Relaxed structures: Sc4CN

One point defect at a time was put into Sc4CN: N vacancy; Sc vacancy (next to 1 C and 2 N). The perfect cell has 24 atoms. Its lattice was held, and the atoms relaxed.

Sc4CN (P2/m), relaxed in r2SCAN+D3(BJ):
{"group": "P2/m", "cell": {"a": 5.553, "b": 3.234, "c": 5.623, "beta": 99.12}, "sites": [["C", "1a", 0, 0, 0], ["N", "1f", 0, 0.5, 0.5], ["Sc", "2m", 0.2237, 0, 0.3683], ["Sc", "2n", 0.2256, 0.5, 0.8641]]}

A neutral N vacancy in Sc4CN (P2/m), 24-atom cell, relaxed in r2SCAN:
{"group": "C2/m", "cell": {"a": 11.194, "b": 13.003, "c": 7.303, "beta": 130.19}, "sites": [["C", "8j", 0.2493, 0.1248, 0.9983], ["N", "2d", 0, 0.5, 0.5], ["N", "4h", 0, 0.2498, 0.5], ["Sc", "4i", 0.0703, 0.5, 0.8648], ["Sc", "4i", 0.074, 0, 0.8757], ["Sc", "8j", 0.0688, 0.2488, 0.862], ["Sc", "8j", 0.1763, 0.376, 0.6311], ["Sc", "8j", 0.1848, 0.1313, 0.6392]]}

A neutral N vacancy in Sc4CN (P2/m), 24-atom cell, relaxed in PBEsol:
{"group": "C2/m", "cell": {"a": 11.061, "b": 12.902, "c": 7.412, "beta": 131.31}, "sites": [["C", "8j", 0.2489, 0.1246, 0.998], ["N", "2d", 0, 0.5, 0.5], ["N", "4h", 0, 0.2497, 0.5], ["Sc", "4i", 0.0651, 0.5, 0.8541], ["Sc", "4i", 0.0684, 0, 0.8645], ["Sc", "8j", 0.0645, 0.2492, 0.8531], ["Sc", "8j", 0.1801, 0.376, 0.6396], ["Sc", "8j", 0.1885, 0.1312, 0.6485]]}

A neutral N vacancy in Sc4CN (P2/m), 24-atom cell, relaxed in r2SCAN+D3(BJ):
{"group": "C2/m", "cell": {"a": 11.106, "b": 12.936, "c": 7.25, "beta": 130.02}, "sites": [["C", "8j", 0.2492, 0.3752, 0.9981], ["N", "2c", 0, 0, 0.5], ["N", "4h", 0, 0.2503, 0.5], ["Sc", "4i", 0.0695, 0, 0.8651], ["Sc", "4i", 0.073, 0.5, 0.8755], ["Sc", "8j", 0.068, 0.2511, 0.8624], ["Sc", "8j", 0.1771, 0.1241, 0.6307], ["Sc", "8j", 0.1852, 0.3692, 0.6383]]}

A neutral Sc vacancy (next to 1 C and 2 N) in Sc4CN (P2/m), 24-atom cell, relaxed in r2SCAN:
23
Lattice="-5.1002 0 -5.2272 6.0651 0 -6.0293 5.5827 -6.5016 -0.4011" pbc="T T T"
Sc 5.285 -4.922 -10.738
Sc 2.023 -3.188 -9.229
N 6.195 -4.737 -8.749
N 0.612 -1.765 -8.348
Sc 4.994 -3.194 -7.961
Sc -0.473 0 -7.638
Sc 7.402 -4.837 -6.915
Sc 1.763 -4.945 -6.468
Sc 1.819 -1.665 -6.514
C 6.101 -3.211 -5.978
C 0.543 0 -5.656
C 0.518 -3.29 -5.577
Sc 4.814 -4.849 -5.193
Sc 4.802 -1.58 -5.11
Sc -0.769 -1.653 -4.792
Sc 1.576 0 -3.654
Sc 1.541 -3.314 -3.6
N 5.831 -4.887 -3.234
N 0.248 -1.614 -2.833
Sc 4.512 -3.308 -2.332
Sc -1.154 0 -2.081
Sc 1.28 -1.556 -0.839
C -0.154 0 -0.194

A neutral Sc vacancy (next to 1 C and 2 N) in Sc4CN (P2/m), 24-atom cell, relaxed in PBEsol:
23
Lattice="-5.1673 0 -5.314 5.8796 0 -5.8707 5.5235 -6.4511 -0.2783" pbc="T T T"
Sc 5.002 -4.883 -10.53
Sc 1.795 -3.175 -9.193
N 5.947 -4.707 -8.581
N 0.423 -1.745 -8.302
Sc 4.777 -3.174 -7.761
Sc -0.634 0 -7.574
Sc 7.179 -4.795 -6.775
Sc 1.613 -4.901 -6.471
Sc 1.656 -1.656 -6.497
C 5.912 -3.185 -5.824
C 0.411 0 -5.624
C 0.389 -3.266 -5.545
Sc 4.654 -4.815 -5.013
Sc 4.646 -1.568 -4.937
Sc -0.87 -1.636 -4.734
Sc 1.48 0 -3.658
Sc 1.439 -3.276 -3.601
N 5.71 -4.847 -3.09
N 0.187 -1.604 -2.811
Sc 4.42 -3.277 -2.169
Sc -1.155 0 -2.045
Sc 1.257 -1.55 -0.878
C -0.141 0 -0.178

A neutral Sc vacancy (next to 1 C and 2 N) in Sc4CN (P2/m), 24-atom cell, relaxed in r2SCAN+D3(BJ):
23
Lattice="-5.0541 0 -5.1974 6.0228 0 -6.0072 5.5384 -6.4679 -0.4049" pbc="T T T"
Sc 5.245 -4.896 -10.694
Sc 2.031 -3.167 -9.187
N 6.16 -4.716 -8.714
N 0.621 -1.752 -8.309
Sc 4.954 -3.177 -7.93
Sc -0.474 0 -7.6
Sc 7.362 -4.817 -6.889
Sc 1.824 -1.651 -6.484
Sc 1.765 -4.92 -6.436
C 6.062 -3.196 -5.958
C 0.524 -3.272 -5.553
C 0.54 0 -5.625
Sc 4.77 -4.819 -5.175
Sc 4.761 -1.572 -5.091
Sc -0.769 -1.649 -4.77
Sc 1.546 -3.301 -3.585
Sc 1.577 0 -3.634
N 5.786 -4.862 -3.227
N 0.247 -1.605 -2.822
Sc 4.47 -3.29 -2.328
Sc -1.164 0 -2.073
Sc 1.28 -1.548 -0.834
C -0.155 0 -0.195
